Monoclinic FeAsS4 from first principles

This crystal was built from MnAsS4 (C2/m) by replacing Mn by Fe.

Our DFT code relaxed the cell in r2SCAN+rVV10, with our DFT code's soft PAW datasets, plane waves to 500 eV, Gaussian smearing of 0.1 eV. That geometry also served for the hybrid HSE06 (our DFT code) and r2SCAN+rVV10+SOC (VASP). A copy was also relaxed with rVV10 (our DFT code).

Computing times, on virtual CPUs of a shared AMD EPYC server
Method | k-points | One run
r2SCAN+rVV10 (our DFT code) | 11×6×11 | 96 s on 2 CPUs
rVV10 (our DFT code) | 11×6×11 | 1.7 min on 1 CPU
r2SCAN+rVV10+SOC (VASP) | 11×6×11 | not given
MS-PBEl (VASP) | 11×6×11 | not given
r2SCAN (our DFT code) | 11×6×11 | 1.9 min on 1 CPU
HSE06 (our DFT code) | 10×6×10 | 2 min on 12 CPUs
PBEsol+DMFT (w2dynamics) | 10×6×10 | not given
One run is the wall time to compute the 6-atom cell from scratch, at fixed geometry with those k-points, plus any analysis of its bands, orbitals and charges, which differs between methods. DMFT's k-points and times are for primitive cells, which can have fewer atoms, and one run covers its bands and all the iterations of its loop.

The formation energy's elemental references include the S8 molecule. The density of states is a broadened average over interpolated bands, and can be 20% or more from the value at the Fermi level itself. Bulk FeAsS4 was computed with parallel spins. At its relaxed geometry under rVV10, the lower of two antiparallel starts ends about 15 meV per magnetic atom lower, so the moment, gap and stability given are not the ground state's.

Property | r2SCAN+rVV10 | HSE06 | rVV10 | r2SCAN+rVV10+SOC
Band gap (eV) | 0.03 | 0.77 | 0.00 | 0.00
Formation energy (eV/atom) | −0.322 | n/a | −0.309 | n/a
Spin moment per atom (μB) | 0.17 | 0.17 | 0.16 | 0.17
Volume per atom (Å³) | 18.45 | n/a | 18.86 | n/a
Bulk modulus (GPa) | n/a | n/a | 45 | n/a
Density of states at E_F (states/eV per atom) | n/a | n/a | 0.36 | 0.04

The r2SCAN+rVV10 gap is so narrow that the bands may be crossed or inverted. Dynamical mean-field theory (PBEsol+DMFT in w2dynamics; U = 6.6 eV and J = 0.82 eV on Fe d; a static U of 2 eV on As p and 3 eV on S p) describes the paramagnet at 600 K. Such results depend on U and J, and some true Mott insulators stay metals. The paramagnet is a metal whose quasiparticles are damped, so its mass enhancement is rough. It has a mass enhancement of 3.0 and unscreened d moments of up to 1.0 μB.

At 0 K, r2SCAN+rVV10 finds no imaginary vibration at the zone centre.

The crystal is monoclinic (C2/m). Its primitive cell in extended XYZ format, in Å:
6
Lattice="0 3.3279 0 -0.8716 0 5.8167 5.735 -1.6639 -0.0992" pbc="T T T"
S 1.04 0 2.03
S 3.824 1.664 3.687
S 4.359 0 0.647
S 0.504 1.664 5.07
Fe 0 0 0
As -0.436 1.664 2.908